Computed properties of WNbTe4 (Cmm2)

This crystal was built from WMoTe4 (Cmm2) by replacing Mo by Nb.

VASP relaxed the cell in r2SCAN+rVV10, with PBE PAW potentials (Nb_sv, Te, W_sv), a 450 eV cutoff, Gaussian smearing of 0.1 eV. That geometry also served for the hybrid HSE06 (VASP). A copy was also relaxed with rev-vdW-DF2 (VASP).

Computing times, on virtual CPUs of a shared AMD EPYC server
Method | k-points | One run
r2SCAN+rVV10 (VASP) | 10×6×10 | not given
rev-vdW-DF2 (VASP) | 10×6×10 | not given
r2SCAN+rVV10 (VASP, second run) | 10×6×10 | not given
rMS-RPBEl (VASP) | 10×6×10 | not given
HSE06 (VASP) | 10×6×10 | not given
PBEsol+DMFT (w2dynamics) | 10×6×10 | 16 min on 8 CPUs
One run is the wall time to compute the 6-atom cell from scratch, at fixed geometry with those k-points, plus any analysis of its bands, orbitals and charges, which differs between methods. HSE06 (VASP) takes its exact exchange from every second k-point along each axis. DMFT's k-points and times are for primitive cells, which can have fewer atoms, and one run covers its bands and all the iterations of its loop.

HSE06 tends to make a metal's bands too wide and its moments too large, so a GGA is often nearer to measurement. The density of states is a broadened average over interpolated bands, and can be 20% or more from the value at the Fermi level itself.

data_WNbTe4
_symmetry_space_group_name_H-M 'Cmm2'
_symmetry_Int_Tables_number 35
_cell_length_a 3.642
_cell_length_b 14.152
_cell_length_c 6.241
_cell_angle_alpha 90
_cell_angle_beta 90
_cell_angle_gamma 90
loop_
_atom_site_label
_atom_site_fract_x
_atom_site_fract_y
_atom_site_fract_z
Nb1 0 0.5 0.5179
Te1 0 0.1321 0.6699
Te2 0 0.3769 0.1639
W1 0 0 0.9854

Method | Formation energy (eV/atom) | Volume per atom (Å³) | Density of states at E_F (states/eV per atom)
r2SCAN+rVV10 | −0.291 | 26.81 | 0.50
HSE06 | n/a | n/a | 0.32
rev-vdW-DF2 | −0.232 | 26.22 | 0.57

It has no band gap in r2SCAN+rVV10, and the states at the Fermi level are mainly Nb d, W d and Te p. It has none in HSE06 either. Dynamical mean-field theory (PBEsol+DMFT in w2dynamics; U = 3 eV and J = 0.48 eV on Nb d; a static U of 2 eV on Te p) describes the paramagnet at 600 K. Such results depend on U and J, and some true Mott insulators stay metals. The paramagnet is a Fermi liquid. It has a mass enhancement of 1.1 and no large unscreened d moment.